Relaxed structures: Ti3VO6

One point defect at a time was put into Ti3VO6: O vacancy (site 5 of 6); O vacancy (site 6 of 6); Ti vacancy (site 2 of 3). The perfect cell has 30 atoms. Its lattice was held, and the atoms relaxed.

A neutral O vacancy (site 5 of 6) in Ti3VO6 (Pm), 30-atom cell, spin-polarized, relaxed in PBEsol:
29
Lattice="-4.8557 2.8992 0.1917 -4.8557 -5.7983 0.1917 3.2139 0 7.263" pbc="T T T"
V -3.777 -2.895 0.216
V -3.769 -0.027 0.21
V -8.63 -2.876 0.4
O -2.791 -1.458 1.233
O -2.784 1.452 1.201
O -0.491 0.002 1.317
O -7.646 -1.442 1.417
O -5.346 -2.891 1.505
O -5.367 -0.005 1.497
Ti -1.399 -1.442 2.566
Ti -1.395 1.442 2.576
Ti -6.258 -1.458 2.75
O 0.212 -1.453 3.732
O -1.937 -0.005 3.746
O -4.624 -4.34 3.941
O -6.791 -2.892 3.921
O -4.631 -1.46 3.924
Ti -0.311 0.009 4.896
Ti -4.95 -0.006 5.043
Ti -5.2 -2.906 5.094
O -1.104 -4.298 6.132
O -1.1 -1.494 6.13
O 1.126 -0.015 6.236
O -1.106 1.443 6.169
O -3.736 -2.886 6.417
O -3.692 0.006 6.475
Ti -2.7 -4.342 7.393
Ti -2.679 -1.464 7.399
Ti -2.685 1.464 7.421

A neutral O vacancy (site 6 of 6) in Ti3VO6 (Pm), 30-atom cell, spin-polarized, relaxed in PBEsol:
29
Lattice="-4.8557 2.8992 0.1917 -4.8557 -5.7983 0.1917 3.2139 0 7.263" pbc="T T T"
V -3.724 -2.911 0.244
V -3.756 -0.06 0.22
V -8.64 -2.831 0.402
O -2.752 -1.485 1.23
O -2.784 1.485 1.19
O -0.528 0.036 1.31
O -7.616 -1.459 1.422
O -5.354 -0.028 1.507
Ti -1.296 -1.446 2.566
Ti -1.497 1.363 2.61
Ti -6.292 -1.364 2.818
O -6.75 -2.897 3.805
O -1.907 -2.846 3.763
O 0.293 -1.441 3.756
O -1.924 -0.055 3.769
O -4.645 -4.354 3.927
O -4.627 -1.453 3.938
Ti -0.294 0.005 4.899
Ti -5.11 -2.911 5.063
Ti -5.12 0.009 5.074
O -1.124 -4.332 6.13
O -1.116 -1.475 6.158
O 1.127 -0.044 6.226
O -1.088 1.458 6.175
O -3.735 -2.874 6.425
O -3.712 0.019 6.404
Ti -2.721 -4.364 7.37
Ti -2.706 -1.425 7.378
Ti -2.693 1.444 7.412

A neutral Ti vacancy (site 2 of 3) in Ti3VO6 (Pm), 30-atom cell, spin-polarized, relaxed in PBEsol (doubtful):
29
Lattice="-4.8557 2.8992 0.1917 -4.8557 -5.7983 0.1917 3.2139 0 7.263" pbc="T T T"
V -3.714 -2.943 0.274
V -3.671 0.187 0.273
V -8.553 -3.065 0.448
O -2.791 -1.417 1.209
O -0.414 -0.128 1.329
O -2.728 1.455 1.322
O -7.65 -1.504 1.436
O -5.363 0.013 1.391
O -5.277 -2.766 1.499
Ti -6.022 -4.33 2.532
Ti -1.411 -1.405 2.598
Ti -6.209 -1.474 2.754
O -1.929 -2.894 3.646
O -1.836 0.068 3.589
O -6.708 -2.944 3.777
O 0.186 -1.476 3.861
O -4.557 -4.321 4.001
O -4.647 -1.404 4.01
Ti -0.214 0.044 4.851
Ti -0.428 -2.935 4.994
Ti -5.228 -2.837 5.119
O -1.207 1.423 6.122
O -1.075 -4.392 6.233
O 1.054 -0.056 6.224
O -1.198 -1.418 6.272
O -3.778 -2.901 6.404
O -3.75 -0.013 6.456
Ti -2.875 -1.599 7.312
Ti -2.771 1.544 7.361
